Crystal record: ScInAuAl (Pmmm)

This crystal was built from ScZnGaAl (Pmmm) by replacing Zn by In, then replacing Ga by Au.

Structure relaxed by r2SCAN in our DFT code. Relaxed separately: the hybrid HSE06 (our DFT code), PBEsol (our DFT code) and the machine-learned potential PET-MAD-S 1.6.

Computing times, on virtual CPUs of a shared Intel Xeon server
Method | k-points | One run
r2SCAN (our DFT code) | 9×9×9 | 83 s on 1 CPU
r2SCAN (VASP) | 9×9×9 | not given
PBEsol (our DFT code) | 9×9×9 | 51 s on 1 CPU
revTPSS (VASP) | 9×9×9 | not given
TM (VASP) | 9×9×9 | not given
HSE06 (our DFT code) | 7×7×7 | 1.8 min on 2 CPUs
PET-MAD-S 1.6 | n/a | under 1 s on 1 CPU
One run is the wall time to compute the 4-atom cell from scratch, at fixed geometry with those k-points, plus any analysis of its bands, orbitals and charges, which differs between methods.

A machine-learned potential finds that this structure, once disturbed, distorts and gains at least 7 meV per atom. HSE06 tends to make a metal's bands too wide and its moments too large, so a GGA is often nearer to measurement. The density of states is a broadened average over interpolated bands, and can be 20% or more from the value at the Fermi level itself.

{"space_group": "Pmmm (No. 47)", "abc_angstrom": [4.224, 4.232, 4.236], "angles": [90, 90, 90], "sites": [["Al", "1g", 0, 0.5, 0.5], ["Sc", "1a", 0, 0, 0], ["In", "1d", 0.5, 0, 0.5], ["Au", "1f", 0.5, 0.5, 0]]}

Property | Method and value
Formation energy (eV/atom) | r2SCAN gives −0.530, HSE06 gives −0.511, PBEsol gives −0.522, PET-MAD-S 1.6 gives −0.513
Volume per atom (Å³) | r2SCAN gives 18.93, HSE06 gives 19.07, PBEsol gives 18.54, PET-MAD-S 1.6 gives 18.93
Bulk modulus (GPa) | HSE06 gives 94, PBEsol gives 100, PET-MAD-S 1.6 gives 84
Density of states at E_F (states/eV per atom) | r2SCAN gives 0.40, HSE06 gives 0.34, PBEsol gives 0.43
Shear modulus (GPa) | HSE06 gives 51, PBEsol gives 51, PET-MAD-S 1.6 gives 42
Debye temperature from elasticity (K) | HSE06 gives 308, PBEsol gives 306, PET-MAD-S 1.6 gives 280
Highest phonon at Γ (cm⁻¹) | r2SCAN gives 285, HSE06 gives 283, PBEsol gives 284, PET-MAD-S 1.6 gives 282

It has no band gap in r2SCAN. It has none in HSE06 either.

At 0 K, r2SCAN finds no imaginary vibration at the zone centre.